Relaxed structures: SrYO

One point defect at a time was put into SrYO: O vacancy (site 1 of 2); Sr vacancy (12-fold site). The perfect cell has 36 atoms. Its lattice was held, and the atoms relaxed.

SrYO (P-1), relaxed in r2SCAN:
{"group": "P-1", "cell": {"a": 3.997, "b": 7.842, "c": 12.805, "alpha": 91.78, "beta": 98.98, "gamma": 90.0}, "sites": [["O", "2i", 0.25, 0.374, 0.5], ["O", "2i", 0.2507, 0.876, 0.5015], ["Sr", "2i", 0.0693, 0.3561, 0.1365], ["Sr", "2i", 0.4239, 0.1414, 0.849], ["Y", "2i", 0.2087, 0.1199, 0.4173], ["Y", "2i", 0.2095, 0.6219, 0.4191]]}

SrYO (P-1), relaxed in PBEsol:
{"group": "P-1", "cell": {"a": 3.954, "b": 7.766, "c": 12.563, "alpha": 91.87, "beta": 99.05, "gamma": 90.0}, "sites": [["O", "2i", 0.2501, 0.3741, 0.5003], ["O", "2i", 0.2506, 0.8759, 0.5012], ["Sr", "2i", 0.0677, 0.3548, 0.1358], ["Sr", "2i", 0.4248, 0.1422, 0.8494], ["Y", "2i", 0.208, 0.12, 0.416], ["Y", "2i", 0.2087, 0.6213, 0.4174]]}

A neutral O vacancy (site 1 of 2) in SrYO (P-1), 36-atom cell, relaxed in r2SCAN:
35
Lattice="-0.2553 -3.9966 7.8381 0.2553 -7.9931 -7.8381 12.6478 1.9983 0.0136" pbc="T T T"
O 6.538 -6.017 -6.837
Sr 1.945 -7.985 -5.051
Y 7.537 -5.952 -4.866
Y 5.391 -4.004 -2.959
Y 5.38 -7.996 -2.932
O 6.422 -6.015 -2.944
O 6.404 -1.998 -2.923
Sr 11.039 -6 -2.783
Sr 10.994 -2.004 -2.775
Sr 1.966 -9.987 -1.111
Sr 1.952 -5.996 -1.103
Sr 1.946 -1.991 -1.11
O 6.396 -7.999 -0.958
O 6.369 -3.997 -0.965
O 6.39 0.005 -0.97
Y 7.407 -9.993 -0.933
Y 7.399 -5.998 -0.934
Y 7.392 -1.995 -0.931
Y 5.245 -8.003 0.942
Y 5.238 -3.992 0.945
Y 5.229 0.005 0.915
O 6.259 -5.995 0.974
O 6.269 -1.977 0.998
Sr 10.717 -7.993 1.123
Sr 10.693 -4.004 1.12
Sr 10.672 -0.001 1.132
Sr 1.627 -7.985 2.798
Sr 1.616 -3.986 2.784
O 6.21 -7.99 2.937
O 6.209 -4.001 2.937
Y 7.236 -5.995 2.97
Y 7.276 -2.041 2.968
Y 5.137 -3.987 4.882
O 6.172 -1.979 4.892
Sr 10.756 -2.007 5.073

A neutral O vacancy (site 1 of 2) in SrYO (P-1), 36-atom cell, relaxed in PBEsol:
35
Lattice="-0.2579 -3.9538 7.7619 0.2579 -7.9076 -7.7619 12.4067 1.9769 0.0014" pbc="T T T"
O 6.421 -5.954 -6.775
Sr 1.898 -7.907 -5.011
Y 7.421 -5.889 -4.824
Y 5.257 -7.91 -2.916
O 6.3 -5.954 -2.928
Y 5.274 -3.961 -2.941
O 6.284 -1.976 -2.902
Sr 10.835 -5.934 -2.754
Sr 10.799 -1.981 -2.744
Sr 1.928 -9.883 -1.107
Sr 1.917 -5.937 -1.101
Sr 1.909 -1.971 -1.103
O 6.266 -7.913 -0.96
O 6.246 -3.954 -0.963
O 6.262 0.007 -0.966
Y 7.28 -9.884 -0.932
Y 7.274 -5.935 -0.935
Y 7.268 -1.971 -0.929
Y 5.128 -7.917 0.927
Y 5.124 -3.948 0.932
Y 5.109 0.006 0.903
O 6.144 -5.931 0.958
O 6.151 -1.952 0.985
Sr 10.513 -7.908 1.115
Sr 10.49 -3.959 1.112
Sr 10.468 0 1.119
Sr 1.576 -3.949 2.745
Sr 1.59 -7.905 2.763
O 6.094 -7.906 2.901
Y 7.118 -5.931 2.937
O 6.095 -3.956 2.902
Y 7.158 -2.016 2.935
Y 5.016 -3.943 4.823
O 6.047 -1.953 4.834
Sr 10.552 -1.982 5.024

A neutral Sr vacancy (12-fold site) in SrYO (P-1), 36-atom cell, relaxed in r2SCAN:
35
Lattice="-0.2553 -3.9966 7.8381 0.2553 -7.9931 -7.8381 12.6478 1.9983 0.0136" pbc="T T T"
O 6.508 -6.012 -6.854
O 6.398 -7.996 -4.895
Y 7.506 -6.022 -4.867
O 6.505 -4.009 -4.893
Y 5.36 -7.988 -2.924
O 6.422 -6.014 -2.922
Sr 11.209 -5.987 -2.908
Y 5.432 -4.006 -2.94
O 6.422 -2 -2.922
Sr 10.967 -2.001 -2.743
Sr 1.969 -2.008 -1.344
Sr 1.949 -10.016 -1.016
O 6.39 -7.997 -0.969
O 6.428 -4.005 -0.963
O 6.36 -0.004 -0.956
Y 7.388 -10.003 -0.933
Y 7.44 -6.01 -0.938
Y 7.404 -1.987 -0.921
Sr 1.952 -5.982 -0.815
Y 5.269 -7.997 0.946
Y 5.267 -4.008 0.924
Y 5.208 -0.004 0.927
Sr 10.659 -7.963 1.017
O 6.288 -6.002 0.977
O 6.243 -1.991 0.981
Sr 10.653 0.003 1.035
Sr 10.743 -4.004 1.144
Sr 1.657 -3.424 2.784
Sr 1.657 -8.456 2.895
O 6.213 -3.997 2.935
Y 7.26 -5.991 2.972
Y 7.214 -1.99 2.975
Y 5.137 -4.007 4.889
O 6.118 -1.993 4.914
Sr 10.691 -1.988 5.029

A neutral Sr vacancy (12-fold site) in SrYO (P-1), 36-atom cell, relaxed in PBEsol:
35
Lattice="-0.2579 -3.9538 7.7619 0.2579 -7.9076 -7.7619 12.4067 1.9769 0.0014" pbc="T T T"
O 6.385 -5.945 -6.792
O 6.274 -7.908 -4.852
O 6.391 -3.963 -4.85
Y 7.383 -5.958 -4.824
Y 5.234 -7.899 -2.903
O 6.295 -5.947 -2.901
Sr 11.026 -5.938 -2.897
Y 5.313 -3.956 -2.919
O 6.312 -1.977 -2.897
Sr 10.771 -1.991 -2.719
Sr 1.924 -1.987 -1.319
Sr 1.906 -9.909 -1.007
O 6.264 -7.908 -0.966
O 6.308 -3.961 -0.959
O 6.231 -0.003 -0.95
Y 7.257 -9.895 -0.931
Y 7.32 -5.945 -0.941
Y 7.28 -1.962 -0.913
Sr 1.912 -5.914 -0.831
Y 5.152 -7.901 0.933
Y 5.15 -3.971 0.91
Y 5.082 -0.003 0.914
Sr 10.47 -7.884 0.992
O 6.186 -5.937 0.96
O 6.117 -1.969 0.968
Sr 10.461 -0.004 1.012
Sr 10.54 -3.962 1.127
Sr 1.615 -8.285 2.849
Sr 1.615 -3.458 2.759
Y 7.144 -5.924 2.941
O 6.092 -3.954 2.901
Y 7.086 -1.966 2.945
Y 5.013 -3.97 4.833
O 5.984 -1.971 4.862
Sr 10.491 -1.982 4.976
